Relaxed structures: Pt2GeSi

Biaxial strain was applied to Pt2GeSi in the (010) plane. Positive strain is tensile. Indices refer to the conventional cell of the ordered crystal (Pmn21). The atoms and the rest of the lattice relaxed, so that the only stress is the imposed one.

Pt2GeSi (Pmn21), -1% biaxial strain in the (010) plane, relaxed in PBE (GPAW):
{"group": "Pmn2_1", "cell": {"a": 3.616, "b": 5.867, "c": 6.032}, "sites": [["Ge", "2a", 0, 0.4374, 0.083], ["Pt", "2a", 0, 0.2365, 0.6937], ["Pt", "2a", 0, 0.7621, 0.8067], ["Si", "2a", 0, 0.9323, 0.4166]]}

Pt2GeSi (Pmn21), -0.5% biaxial strain in the (010) plane, relaxed in PBE (GPAW):
{"group": "Pmn2_1", "cell": {"a": 3.634, "b": 5.832, "c": 6.062}, "sites": [["Ge", "2a", 0, 0.4367, 0.0833], ["Pt", "2a", 0, 0.2366, 0.6938], ["Pt", "2a", 0, 0.7609, 0.8068], ["Si", "2a", 0, 0.9328, 0.4161]]}

Pt2GeSi (Pmn21), +0.5% biaxial strain in the (010) plane, relaxed in PBE (GPAW):
{"group": "Pmn2_1", "cell": {"a": 3.671, "b": 5.765, "c": 6.123}, "sites": [["Ge", "2a", 0, 0.435, 0.0841], ["Pt", "2a", 0, 0.2367, 0.694], ["Pt", "2a", 0, 0.7583, 0.8071], ["Si", "2a", 0, 0.9342, 0.4148]]}

Pt2GeSi (Pmn21), +1% biaxial strain in the (010) plane, relaxed in PBE (GPAW):
{"group": "Pmn2_1", "cell": {"a": 3.689, "b": 5.733, "c": 6.154}, "sites": [["Ge", "2a", 0, 0.4344, 0.0845], ["Pt", "2a", 0, 0.2367, 0.6941], ["Pt", "2a", 0, 0.7571, 0.8073], ["Si", "2a", 0, 0.9351, 0.4141]]}

Pt2GeSi (Pmn21), +1% biaxial strain in the (010) plane, other dimensions held, relaxed in PBE (GPAW):
{"group": "Pmn2_1", "cell": {"a": 3.689, "b": 5.799, "c": 6.154}, "sites": [["Ge", "2a", 0, 0.436, 0.0841], ["Pt", "2a", 0, 0.2344, 0.6948], ["Pt", "2a", 0, 0.7567, 0.8064], ["Si", "2a", 0, 0.9353, 0.4146]]}
